Relaxed structures: GeTi3O8

One point defect at a time was put into GeTi3O8: O vacancy (site 1 of 3); Ge vacancy. The perfect cell has 48 atoms. Its lattice was held, and the atoms relaxed.

GeTi3O8 (C2/m), relaxed in r2SCAN+D3(BJ):
{"group": "C2/m", "cell": {"a": 9.063, "b": 5.872, "c": 4.538, "beta": 90.15}, "sites": [["Ge", "2c", 0, 0, 0.5], ["O", "4i", 0.1506, 0, 0.7956], ["O", "4i", 0.1507, 0.5, 0.8095], ["O", "8j", 0.0967, 0.2426, 0.3074], ["Ti", "2d", 0, 0.5, 0.5], ["Ti", "4e", 0.25, 0.25, 0]]}

A neutral O vacancy (site 1 of 3) in GeTi3O8 (C2/m), 48-atom cell, relaxed in r2SCAN:
47
Lattice="-4.5509 5.8809 0.0238 -4.5509 -5.8809 0.0238 0.0232 0 9.0921" pbc="T T T"
Ge -2.273 0.027 0.011
Ti -2.392 2.951 0.144
O -7.719 -1.388 0.932
O -3.118 -1.431 0.881
O -7.672 1.419 0.886
O -3.175 1.434 0.882
O -5.453 0.004 1.359
O -0.969 0.059 1.409
O -5.445 2.959 1.368
O -5.452 -2.938 1.463
Ti -4.385 -4.395 2.129
Ti -4.485 -1.42 2.244
Ti -4.615 1.51 2.333
Ti -4.641 4.439 2.4
O -3.676 2.963 3.109
O -3.655 -2.956 3.213
O -3.582 0.059 3.159
O -8.334 0.059 3.274
O -5.878 -1.328 3.642
O -1.433 -1.561 3.687
O -5.953 1.494 3.689
Ge -6.595 -2.98 4.366
Ge -6.829 2.889 4.584
Ti -2.431 -0.08 4.725
Ti -6.847 -0.047 4.653
O -7.645 -1.616 5.396
O -3.165 -1.555 5.467
O -3.196 1.366 5.5
O -7.674 1.517 5.482
O -0.821 0.017 5.841
O -5.463 2.936 5.946
O -5.406 -2.945 6.016
O -5.453 -0.027 6.006
Ti -4.45 4.402 6.736
Ti -4.513 1.456 6.844
Ti -4.563 -4.393 6.895
Ti -4.616 -1.497 6.951
O -8.12 -0.034 7.73
O -3.681 2.954 7.748
O -3.631 -2.948 7.775
O -3.611 -0.012 7.781
O -1.347 -1.372 8.185
O -5.931 1.41 8.248
O -1.375 1.441 8.233
O -5.937 -1.461 8.282
Ti -6.659 3.012 8.991
Ge -6.79 -0.019 9.106

A neutral O vacancy (site 1 of 3) in GeTi3O8 (C2/m), 48-atom cell, relaxed in PBEsol:
47
Lattice="-4.5505 5.8662 0.0236 -4.5505 -5.8662 0.0236 0.0236 0 9.0969" pbc="T T T"
Ti -2.399 2.941 0.153
O -7.722 -1.387 0.937
O -3.119 -1.442 0.882
O -7.669 1.428 0.885
O -3.179 1.43 0.885
O -5.444 0.002 1.358
O -0.964 0.058 1.412
O -5.445 2.953 1.368
O -5.462 -2.933 1.477
Ti -4.383 -4.383 2.124
Ti -4.479 -1.416 2.247
Ti -4.62 1.507 2.333
Ti -4.636 4.43 2.404
O -3.678 2.952 3.107
O -3.669 -2.951 3.218
O -3.575 0.059 3.158
O -8.335 0.063 3.275
O -5.873 -1.303 3.639
O -1.432 -1.55 3.688
O -5.953 1.48 3.686
Ge -6.602 -2.97 4.374
Ge -6.829 2.876 4.585
Ti -6.848 -0.053 4.659
Ti -2.433 -0.092 4.728
O -7.65 -1.606 5.402
O -3.17 -1.551 5.475
O -3.187 1.368 5.494
O -7.676 1.504 5.489
O -0.826 0.018 5.845
O -5.396 -2.94 6.016
O -5.451 -0.025 6.014
O -5.455 2.926 5.951
Ti -4.453 4.398 6.742
Ti -4.505 1.458 6.84
Ti -4.562 -4.376 6.9
Ti -4.618 -1.49 6.957
O -8.123 -0.035 7.732
O -3.625 -2.94 7.776
O -3.614 -0.014 7.779
O -3.681 2.947 7.752
O -1.341 -1.37 8.181
O -5.924 1.41 8.247
O -1.373 1.451 8.238
O -5.936 -1.473 8.287
Ti -6.649 3.002 8.988
Ge -6.787 -0.02 9.109
Ge -2.249 0.025 9.108

A neutral O vacancy (site 1 of 3) in GeTi3O8 (C2/m), 48-atom cell, relaxed in r2SCAN+D3(BJ):
47
Lattice="-4.5377 5.8716 0.0238 -4.5377 -5.8716 0.0238 0.023 0 9.0633" pbc="T T T"
Ge -2.266 0.026 0.011
Ti -2.386 2.946 0.142
O -7.699 -1.383 0.933
O -3.11 -1.43 0.878
O -7.652 1.42 0.887
O -3.168 1.43 0.88
O -5.438 0.005 1.355
O -0.968 0.059 1.406
O -5.427 2.955 1.364
O -5.439 -2.932 1.458
Ti -4.38 -4.387 2.129
Ti -4.472 -1.419 2.239
Ti -4.601 1.506 2.325
Ti -4.622 4.431 2.391
O -3.57 0.059 3.149
O -3.659 2.956 3.104
O -3.645 -2.95 3.207
O -8.311 0.06 3.27
O -5.862 -1.331 3.63
O -1.427 -1.558 3.675
O -5.937 1.49 3.677
Ge -6.571 -2.988 4.348
Ti -6.832 -0.05 4.637
Ge -6.808 2.885 4.57
Ti -2.42 -0.078 4.707
O -7.622 -1.618 5.38
O -3.156 -1.551 5.451
O -3.181 1.376 5.478
O -7.652 1.515 5.468
O -0.816 0.018 5.819
O -5.448 2.931 5.927
O -5.393 -2.941 5.99
O -5.435 -0.025 5.983
Ti -4.437 4.396 6.714
Ti -4.498 1.454 6.821
Ti -4.546 -4.387 6.872
Ti -4.604 -1.494 6.923
O -8.096 -0.033 7.707
O -3.671 2.95 7.726
O -3.622 -2.942 7.751
O -3.599 -0.012 7.753
O -1.342 -1.368 8.157
O -5.913 1.407 8.22
O -1.371 1.44 8.207
O -5.921 -1.459 8.255
Ti -6.64 3.006 8.962
Ge -6.772 -0.017 9.08

A neutral Ge vacancy in GeTi3O8 (C2/m), 48-atom cell, relaxed in r2SCAN:
{"group": "C2/m", "cell": {"a": 9.102, "b": 11.762, "c": 9.092, "beta": 90.15}, "sites": [["Ge", "2b", 0, 0.5, 0], ["Ge", "4h", 0, 0.2495, 0.5], ["O", "4i", 0.1465, 0.5, 0.1525], ["O", "4i", 0.1514, 0.5, 0.6474], ["O", "4i", 0.1537, 0, 0.1606], ["O", "4i", 0.1552, 0, 0.6483], ["O", "8j", 0.0954, 0.3701, 0.4035], ["O", "8j", 0.0957, 0.1287, 0.4027], ["O", "8j", 0.098, 0.3806, 0.9044], ["O", "8j", 0.1077, 0.1382, 0.8941], ["O", "8j", 0.1483, 0.25, 0.6446], ["O", "8j", 0.1492, 0.2495, 0.155], ["Ti", "2c", 0, 0, 0.5], ["Ti", "2d", 0, 0.5, 0.5], ["Ti", "4g", 0, 0.2382, 0], ["Ti", "8j", 0.2476, 0.1256, 0.7509], ["Ti", "8j", 0.2488, 0.1202, 0.2419]]}

A neutral Ge vacancy in GeTi3O8 (C2/m), 48-atom cell, relaxed in PBEsol:
{"group": "C2/m", "cell": {"a": 9.101, "b": 11.732, "c": 9.097, "beta": 90.15}, "sites": [["Ge", "2b", 0, 0.5, 0], ["Ge", "4h", 0, 0.2495, 0.5], ["O", "4i", 0.147, 0.5, 0.153], ["O", "4i", 0.1511, 0.5, 0.6479], ["O", "4i", 0.154, 0, 0.16], ["O", "4i", 0.1549, 0, 0.6483], ["O", "8j", 0.0957, 0.3708, 0.4033], ["O", "8j", 0.0959, 0.1279, 0.4021], ["O", "8j", 0.0983, 0.3798, 0.9043], ["O", "8j", 0.1081, 0.1386, 0.894], ["O", "8j", 0.1488, 0.2497, 0.1552], ["O", "8j", 0.1491, 0.2502, 0.6449], ["Ti", "2c", 0, 0, 0.5], ["Ti", "2d", 0, 0.5, 0.5], ["Ti", "4g", 0, 0.238, 0], ["Ti", "8j", 0.2477, 0.1256, 0.7507], ["Ti", "8j", 0.2488, 0.1202, 0.2418]]}

A neutral Ge vacancy in GeTi3O8 (C2/m), 48-atom cell, relaxed in r2SCAN+D3(BJ):
{"group": "C2/m", "cell": {"a": 9.075, "b": 11.743, "c": 9.063, "beta": 90.15}, "sites": [["Ge", "2b", 0, 0.5, 0], ["Ge", "4h", 0, 0.2496, 0.5], ["O", "4i", 0.1462, 0.5, 0.1523], ["O", "4i", 0.1518, 0.5, 0.6474], ["O", "4i", 0.153, 0, 0.1596], ["O", "4i", 0.1554, 0, 0.6478], ["O", "8j", 0.0954, 0.3701, 0.4033], ["O", "8j", 0.0956, 0.1288, 0.4024], ["O", "8j", 0.098, 0.3805, 0.9043], ["O", "8j", 0.107, 0.1372, 0.8941], ["O", "8j", 0.1484, 0.2501, 0.6447], ["O", "8j", 0.1494, 0.2497, 0.1546], ["Ti", "2c", 0, 0, 0.5], ["Ti", "2d", 0, 0.5, 0.5], ["Ti", "4g", 0, 0.2379, 0], ["Ti", "8j", 0.2475, 0.1255, 0.751], ["Ti", "8j", 0.2483, 0.1202, 0.2417]]}
